Computed properties of Ag4AlGa3O8 (P-3m1)

This crystal was built from Cu4InGa3O8 (P-3m1; itself made from CuGaO2 by substitution) by replacing In by Al, then replacing Cu by Ag.

Structure relaxed by PBE in the program VASP. Relaxed separately: the machine-learned potential MACE-MPA-0.

Computing times, on virtual CPUs of a shared server
Method | k-points | One run
PBE (VASP) | 12×12×2 | 3.5 min on 4 CPUs
MACE-MPA-0 | n/a | under 1 s on 1 CPU
One run is the wall time to compute the 16-atom cell from scratch, at fixed geometry with those k-points, plus any analysis of its bands, orbitals and charges, which differs between methods.

The crystal is trigonal (P-3m1). Its primitive cell in extended XYZ format, in Å:
16
Lattice="1.5036 2.6042 0 -3.0071 0 0 0 0 24.9724" pbc="T T T"
O -1.504 0.868 5.177
O 0 1.736 11.461
O -1.504 0.868 0.937
O 0 1.736 7.227
O -1.504 0.868 17.746
O 0 1.736 24.036
O -1.504 0.868 13.511
O 0 1.736 19.796
Ag 0 1.736 9.344
Ag -1.504 0.868 3.06
Ag 0 1.736 21.913
Ag -1.504 0.868 15.628
Ga 0 0 6.202
Ga 0 0 12.486
Ga 0 0 18.77
Al 0 0 0

Al has 6 O at 1.97 Å; Ga has 6 O at 2.02 Å.

At 0 K, MACE-MPA-0 finds no imaginary vibration in a supercell of 64 atoms.

Band gap (eV): PBE gives 0.75
Formation energy (eV/atom): PBE gives −1.418, MACE-MPA-0 gives −1.550
Volume per atom (Å³): PBE gives 12.22, MACE-MPA-0 gives 12.28
Bulk modulus (GPa): MACE-MPA-0 gives 143
Harmonic-mean electron mass (m_e): PBE gives 0.344

In PBE the gap is indirect; the valence edge is mainly Ag d and O p.